Tetragonal Mg2PbSiSb4 from first principles

Mg2PbSiSb4 was modelled from Mg2SnSiAs4 (I-4) by replacing Sn by Pb, then replacing As by Sb.

Method
The geometry is from r2SCAN (our DFT code, 500 eV cutoff) under symmetry constraints. Values from the hybrid HSE06 (our DFT code), PBEsol (our DFT code) and the machine-learned potential PET-OMat-S follow a separate relaxation.

Computing times, on virtual CPUs of a shared AMD EPYC server
Method | k-points | One run
r2SCAN (our DFT code) | 9×9×9 | 3.2 min on 2 CPUs
PBEsol (our DFT code) | 9×9×9 | 3.1 min on 1 CPU
TASK (VASP) | 9×9×9 | not given
HSE06 (our DFT code) | 9×9×9 | 2.3 min on 16 CPUs
HISS (our DFT code) | 9×9×9 | 2.6 min on 16 CPUs
PET-OMat-S | n/a | under 1 s on 1 CPU
One run is the wall time to compute the 8-atom cell from scratch, at fixed geometry with those k-points, plus any analysis of its bands, orbitals and charges, which differs between methods.

Spin-orbit coupling is left out of the properties listed below, though the crystal holds Pb and Sb.

Structure
The crystal is tetragonal (I-4). Its primitive cell in POSCAR format:
Mg2PbSiSb4
1.0
-3.2455 3.2455 6.3091
3.2455 -3.2455 6.3091
3.2455 3.2455 -6.3091
Mg Si Sb Pb
2 1 4 1
Direct
0 0 0
0.25 0.75 0.5
0.75 0.25 0.5
0.6394 0.1245 0.0338
0.8755 0.9093 0.5149
0.0907 0.6056 0.9662
0.3944 0.3606 0.4851
0.5 0.5 0

Mg has 4 Sb at 2.81 to 2.85 Å; Si has 4 Sb at 2.59 Å.

Properties
Property | r2SCAN | HSE06 | PBEsol | PET-OMat-S
Band gap (eV) | 0.37 | 0.67 | 0.16 | n/a
Formation energy (eV/atom) | −0.122 | −0.108 | 0.002 | −0.016
Volume per atom (Å³) | 33.23 | 33.04 | 32.80 | 34.14
Bulk modulus (GPa) | n/a | n/a | n/a | 36
Harmonic-mean electron mass (m_e) | 0.282 | 0.280 | n/a | n/a
Harmonic-mean hole mass (m_e) | 0.15 | 0.16 | n/a | n/a
Highest TO phonon at Γ (cm⁻¹) | 327 | n/a | 326 | 315

In r2SCAN the gap is indirect; the valence edge is mainly Sb p; the conduction edge is mainly Sb p and Pb s.

Stability
At 0 K, r2SCAN finds no imaginary vibration at the zone centre.